Relaxed structures: TlSbPBr

Films of TlSbPBr with (11-20) faces were cut to different thicknesses. Each has the bulk's composition, and bare surfaces. Indices refer to the conventional cell of the ordered crystal (R3m). The in-plane lattice was held at the bulk's, and all atoms relaxed.

The (11-20) surface of TlSbPBr (R3m), 4.0 Å film, relaxed in PBEsol (VASP):
8
Lattice="8.3548 0.0001 0 -1.8888 6.6162 0 0 0 14.9862" pbc="T T F"
Tl 2.479 6.526 6.306
Br 1.548 1.487 6.646
Sb 7.051 3.474 6.709
P 5.087 5.054 6.887
P 6.031 1.746 8.099
Sb 7.995 0.166 8.277
Br 0.603 4.795 8.34
Tl 3.424 3.218 8.68

The (11-20) surface of TlSbPBr (R3m), 6.0 Å film, relaxed in PBEsol (VASP):
12
Lattice="8.3548 0.0001 0 -1.8888 6.6162 0 0 0 16.9724" pbc="T T F"
Tl 0.495 5.963 5.707
Br 1.28 2.627 6.173
Sb 6.909 2.62 6.335
P 6.111 4.958 6.434
P 6.517 1.342 8.486
Tl 3.919 3.704 8.486
Br 1.737 5.859 8.486
Sb -1.623 6.381 8.486
P 6.111 4.958 10.538
Sb 6.909 2.62 10.638
Br 1.28 2.627 10.799
Tl 0.495 5.963 11.266

The (11-20) surface of TlSbPBr (R3m), 7.9 Å film, relaxed in PBEsol (VASP):
16
Lattice="8.3548 0.0001 0 -1.8888 6.6162 0 0 0 18.9586" pbc="T T F"
Tl 2.408 5.561 5.279
Br 3.789 2.119 5.747
Sb 6.229 3.42 6.397
P 4.581 5.195 7.152
Br 0.223 4.684 7.413
Sb 7.883 0.23 8.49
P 5.994 2.064 8.598
Tl 3.11 3.193 8.824
Tl 2.166 6.501 10.135
P 5.05 5.372 10.361
Sb 6.939 3.538 10.468
Br 1.168 1.376 11.545
P 5.526 1.887 11.806
Sb 7.174 0.112 12.561
Br 2.845 5.427 13.211
Tl 3.352 2.253 13.68
